Relaxed structures: Ag9Ge2O8I

In Ag9Ge2O8I, one O atom in 16 (site 3 of 3) was replaced by N or Cl. All runs used one cell of 40 atoms, in which the atoms and the lattice relaxed.

Ag9Ge2O8I (C2/m), relaxed in r2SCAN:
{"group": "C2/m", "cell": {"a": 17.897, "b": 6.753, "c": 5.702, "beta": 105.51}, "sites": [["Ag", "2a", 0, 0, 0], ["Ag", "4h", 0, 0.2289, 0.5], ["Ag", "4i", 0.1937, 0.5, 0.718], ["Ag", "8j", 0.1771, 0.2762, 0.2886], ["Ge", "4i", 0.1566, 0, 0.7781], ["I", "2b", 0, 0.5, 0], ["O", "4i", 0.1243, 0, 0.0428], ["O", "4i", 0.2412, 0.5, 0.1279], ["O", "8j", 0.1239, 0.2114, 0.5989]]}

Ag9Ge2O8I (C2/m), relaxed in PBEsol:
{"group": "C2/m", "cell": {"a": 18.083, "b": 6.494, "c": 5.66, "beta": 105.18}, "sites": [["Ag", "2a", 0, 0, 0], ["Ag", "4h", 0, 0.2381, 0.5], ["Ag", "4i", 0.2001, 0.5, 0.7236], ["Ag", "8j", 0.1789, 0.2764, 0.2937], ["Ge", "4i", 0.1535, 0, 0.7757], ["I", "2b", 0, 0.5, 0], ["O", "4i", 0.1215, 0, 0.0456], ["O", "4i", 0.2445, 0.5, 0.1284], ["O", "8j", 0.1209, 0.2211, 0.5946]]}

N substituting for O (site 3 of 3) in Ag9Ge2O8I (C2/m), 1 in 16, relaxed in r2SCAN:
40
Lattice="1.499 6.9115 -5.5305 1.5539 -6.8966 -5.4957 -8.7474 3.4882 -0.0129" pbc="T T T"
Ge -0.089 0.061 -9.951
Ag -3.056 1.609 -9.401
O 0.209 -1.377 -8.972
O 0.302 1.447 -8.919
Ag -6.41 4.898 -8.373
Ag 2.273 -1.56 -8.337
O -4.421 2.009 -7.663
N -4.45 4.904 -7.74
Ag -1.06 -1.839 -7.163
Ag -4.251 6.891 -7.15
Ag -3.442 0.047 -7.067
Ag -1.056 1.871 -7.141
Ag -1.007 4.942 -7.032
Ge -4.079 3.459 -6.704
O -2.392 3.372 -6.192
O -2.356 -3.352 -6.137
O -0.622 6.954 -5.883
O -0.585 0.02 -5.752
I 1.579 -3.348 -5.74
Ag -7.175 -3.322 -5.518
Ag -7.187 3.492 -5.474
I -7.25 6.966 -5.379
O -5.035 -3.336 -5.19
O -5.037 3.462 -5.217
O -3.328 7.025 -4.955
O -3.258 -0.182 -4.793
Ge -1.571 -0.051 -4.298
Ag -4.578 1.536 -3.992
Ag -2.223 -3.438 -3.875
Ag -2.227 3.444 -3.942
Ag -4.555 5.418 -3.936
Ag -4.574 -1.483 -3.688
O -1.165 -1.459 -3.317
O -1.325 1.398 -3.331
Ag -7.89 2.053 -2.768
Ag 0.741 1.58 -2.726
O -5.925 4.915 -2.194
O -5.878 2.091 -2.105
Ag -2.666 1.979 -1.619
Ge -5.592 3.548 -1.14

N substituting for O (site 3 of 3) in Ag9Ge2O8I (C2/m), 1 in 16, relaxed in PBEsol:
40
Lattice="1.5007 6.7331 -5.4665 1.5207 -6.7533 -5.485 -8.7435 3.3848 -0.0258" pbc="T T T"
Ge -0.098 0.027 -9.911
Ag -3.068 1.516 -9.331
O 0.218 -1.412 -8.917
O 0.327 1.424 -8.884
Ag -6.399 4.711 -8.378
Ag 2.27 -1.615 -8.315
N -4.47 4.732 -7.729
O -4.453 1.83 -7.614
Ag -1.065 -1.847 -7.117
Ag -1.037 1.793 -7.122
Ag -4.356 6.687 -7.105
Ag -3.274 -0.014 -7.032
Ag -0.993 4.726 -6.946
Ge -4.109 3.299 -6.666
O -2.424 -3.308 -6.089
O -2.413 3.21 -6.125
O -0.606 6.751 -5.877
I 1.489 -3.259 -5.808
O -0.563 -0.004 -5.717
Ag 1.52 -6.684 -5.529
Ag -7.188 3.354 -5.418
I -7.22 6.735 -5.3
O -5.13 -3.29 -5.175
O -5.066 3.333 -5.163
O -3.309 6.859 -4.953
O -3.253 -0.187 -4.77
Ge -1.556 -0.055 -4.252
Ag -2.371 -3.359 -3.869
Ag -4.547 1.463 -3.887
Ag -2.367 3.382 -3.916
Ag -4.548 5.29 -3.915
Ag -4.55 -1.452 -3.651
O -1.163 -1.479 -3.269
O -1.313 1.411 -3.293
Ag 0.731 1.632 -2.693
Ag -7.916 2.015 -2.748
O -5.944 4.858 -2.191
O -5.921 2.036 -2.138
Ag -2.667 1.957 -1.61
Ge -5.632 3.48 -1.132

Cl substituting for O (site 3 of 3) in Ag9Ge2O8I (C2/m), 1 in 16, relaxed in r2SCAN:
40
Lattice="1.6261 6.7307 -5.5807 1.5522 -6.6923 -5.5552 -9.0521 3.3066 -0.0025" pbc="T T T"
Ge 0.075 -0.025 -9.921
Ag -3.063 1.573 -9.589
O 0.364 1.455 -9.024
O 0.333 -1.414 -8.881
Ag -6.775 1.287 -7.984
Cl -5.036 4.891 -8.045
O -4.59 1.839 -7.796
Ag 1.424 2.33 -7.389
Ag -1.338 1.709 -7.284
Ag -1.09 4.832 -7.281
Ag -1.188 -1.823 -7.222
Ag -3.53 -0.117 -7.149
Ag -3.224 6.713 -7.147
Ge -4.308 3.16 -6.719
O -2.578 -3.383 -6.332
O -2.629 3.441 -6.348
O -0.578 0.034 -5.831
O -0.52 6.62 -5.848
I 1.45 -3.383 -5.626
Ag 1.56 -0.072 -5.517
O -5.282 -3.314 -5.417
O -5.33 3.3 -5.321
I -7.228 6.951 -5.136
O -3.25 0.111 -4.883
O -3.178 6.669 -4.894
Ge -1.563 0.032 -4.366
Ag -2.387 -3.391 -4.055
Ag -4.566 -1.562 -4.096
Ag -2.3 3.365 -4.05
Ag -4.578 5.182 -3.985
Ag -4.624 1.536 -3.85
O -1.247 -1.42 -3.403
O -1.201 1.446 -3.378
Ag -8.184 4.824 -2.853
Ag -8.233 1.791 -2.836
O -6.11 4.673 -2.355
O -6.178 1.825 -2.224
Ag -2.618 1.831 -1.601
Ge -5.812 3.289 -1.296
Ag 0.043 0.075 -0.27

Cl substituting for O (site 3 of 3) in Ag9Ge2O8I (C2/m), 1 in 16, relaxed in PBEsol:
40
Lattice="1.679 6.559 -5.5315 1.5712 -6.554 -5.5546 -8.9864 3.2071 0.0843" pbc="T T T"
Ge 0.232 -0.04 -9.857
Ag -2.987 1.486 -9.441
O 0.796 1.47 -9.149
O 0.424 -1.402 -8.755
Ag -6.623 1 -7.884
Cl -4.952 4.922 -7.884
O -4.54 1.853 -7.779
Ag 1.377 2.283 -7.307
Ag -1.167 -1.791 -7.205
Ag -1.299 1.623 -7.176
Ag -0.948 4.547 -7.195
Ag -3.49 -0.101 -7.088
Ag -2.989 6.484 -7.045
Ge -4.266 3.129 -6.627
O -2.5 -3.306 -6.214
O -2.582 3.386 -6.195
O -0.556 -0.006 -5.785
O -0.458 6.347 -5.846
I 1.436 -3.346 -5.665
Ag 1.561 -0.101 -5.468
O -5.245 -3.268 -5.362
O -5.296 3.216 -5.212
I -7.136 6.781 -4.995
O -3.252 0.021 -4.838
O -3.066 6.6 -4.799
Ge -1.557 -0.029 -4.31
Ag -2.375 -3.451 -3.963
Ag -2.322 3.299 -3.956
Ag -4.508 -1.656 -3.914
Ag -4.512 5.119 -3.93
Ag -4.548 1.459 -3.771
O -1.187 -1.481 -3.348
O -1.188 1.402 -3.33
Ag -8.118 1.698 -2.756
Ag -8.104 4.66 -2.812
O -6.047 4.574 -2.319
O -6.086 1.723 -2.163
Ag -2.55 1.835 -1.545
Ge -5.752 3.201 -1.224
Ag 0.03 0.098 -0.383
